Relaxed structures: Cd4SSe2Te

Hydrostatic pressure was applied to Cd4SSe2Te. The atoms and the lattice relaxed at each pressure.

Cd4SSe2Te (P4/mmm), unstable to distortion according to a learned potential, relaxed in r2SCAN (VASP):
{"group": "P4/mmm", "cell": {"a": 4.076, "c": 11.456}, "sites": [["Cd", "1c", 0.5, 0.5, 0], ["Cd", "1d", 0.5, 0.5, 0.5], ["Cd", "2g", 0, 0, 0.2686], ["S", "1b", 0, 0, 0.5], ["Se", "2h", 0.5, 0.5, 0.2593], ["Te", "1a", 0, 0, 0]]}

Cd4SSe2Te (P4/mmm), unstable to distortion according to a learned potential, relaxed in OFR2 (VASP):
{"group": "P4/mmm", "cell": {"a": 4.033, "c": 11.355}, "sites": [["Cd", "1c", 0.5, 0.5, 0], ["Cd", "1d", 0.5, 0.5, 0.5], ["Cd", "2g", 0, 0, 0.2675], ["S", "1b", 0, 0, 0.5], ["Se", "2h", 0.5, 0.5, 0.2583], ["Te", "1a", 0, 0, 0]]}

Cd4SSe2Te (P4/mmm), at 1.5 GPa, relaxed in r2SCAN (VASP):
{"group": "P4/mmm", "cell": {"a": 4.047, "c": 11.37}, "sites": [["Cd", "1c", 0.5, 0.5, 0], ["Cd", "1d", 0.5, 0.5, 0.5], ["Cd", "2g", 0, 0, 0.2678], ["S", "1b", 0, 0, 0.5], ["Se", "2h", 0.5, 0.5, 0.2586], ["Te", "1a", 0, 0, 0]]}

Cd4SSe2Te (P4/mmm), at 1.5 GPa, relaxed in PBEsol (VASP):
{"group": "P4/mmm", "cell": {"a": 4.0, "c": 11.268}, "sites": [["Cd", "1c", 0.5, 0.5, 0], ["Cd", "1d", 0.5, 0.5, 0.5], ["Cd", "2g", 0, 0, 0.2674], ["S", "1b", 0, 0, 0.5], ["Se", "2h", 0.5, 0.5, 0.2576], ["Te", "1a", 0, 0, 0]]}

Cd4SSe2Te (P4/mmm), at 1.5 GPa, relaxed in OFR2 (VASP):
{"group": "P4/mmm", "cell": {"a": 4.006, "c": 11.276}, "sites": [["Cd", "1c", 0.5, 0.5, 0], ["Cd", "1d", 0.5, 0.5, 0.5], ["Cd", "2g", 0, 0, 0.2669], ["S", "1b", 0, 0, 0.5], ["Se", "2h", 0.5, 0.5, 0.2577], ["Te", "1a", 0, 0, 0]]}

Cd4SSe2Te (P4/mmm), at 3 GPa, relaxed in r2SCAN (VASP):
{"group": "P4/mmm", "cell": {"a": 4.02, "c": 11.296}, "sites": [["Cd", "1c", 0.5, 0.5, 0], ["Cd", "1d", 0.5, 0.5, 0.5], ["Cd", "2g", 0, 0, 0.2672], ["S", "1b", 0, 0, 0.5], ["Se", "2h", 0.5, 0.5, 0.258], ["Te", "1a", 0, 0, 0]]}

Cd4SSe2Te (P4/mmm), at 3 GPa, relaxed in PBEsol (VASP):
{"group": "P4/mmm", "cell": {"a": 3.975, "c": 11.195}, "sites": [["Cd", "1c", 0.5, 0.5, 0], ["Cd", "1d", 0.5, 0.5, 0.5], ["Cd", "2g", 0, 0, 0.2669], ["S", "1b", 0, 0, 0.5], ["Se", "2h", 0.5, 0.5, 0.2571], ["Te", "1a", 0, 0, 0]]}

Cd4SSe2Te (P4/mmm), at 3 GPa, relaxed in OFR2 (VASP):
{"group": "P4/mmm", "cell": {"a": 3.982, "c": 11.206}, "sites": [["Cd", "1c", 0.5, 0.5, 0], ["Cd", "1d", 0.5, 0.5, 0.5], ["Cd", "2g", 0, 0, 0.2664], ["S", "1b", 0, 0, 0.5], ["Se", "2h", 0.5, 0.5, 0.2572], ["Te", "1a", 0, 0, 0]]}

Cd4SSe2Te (P4/mmm), at 4.5 GPa, relaxed in r2SCAN (VASP):
{"group": "P4/mmm", "cell": {"a": 3.996, "c": 11.23}, "sites": [["Cd", "1c", 0.5, 0.5, 0], ["Cd", "1d", 0.5, 0.5, 0.5], ["Cd", "2g", 0, 0, 0.2668], ["S", "1b", 0, 0, 0.5], ["Se", "2h", 0.5, 0.5, 0.2575], ["Te", "1a", 0, 0, 0]]}

Cd4SSe2Te (P4/mmm), at 4.5 GPa, relaxed in PBEsol (VASP):
{"group": "P4/mmm", "cell": {"a": 3.952, "c": 11.129}, "sites": [["Cd", "1c", 0.5, 0.5, 0], ["Cd", "1d", 0.5, 0.5, 0.5], ["Cd", "2g", 0, 0, 0.2665], ["S", "1b", 0, 0, 0.5], ["Se", "2h", 0.5, 0.5, 0.2567], ["Te", "1a", 0, 0, 0]]}

Cd4SSe2Te (P4/mmm), at 4.5 GPa, relaxed in OFR2 (VASP):
{"group": "P4/mmm", "cell": {"a": 3.959, "c": 11.142}, "sites": [["Cd", "1c", 0.5, 0.5, 0], ["Cd", "1d", 0.5, 0.5, 0.5], ["Cd", "2g", 0, 0, 0.266], ["S", "1b", 0, 0, 0.5], ["Se", "2h", 0.5, 0.5, 0.2568], ["Te", "1a", 0, 0, 0]]}
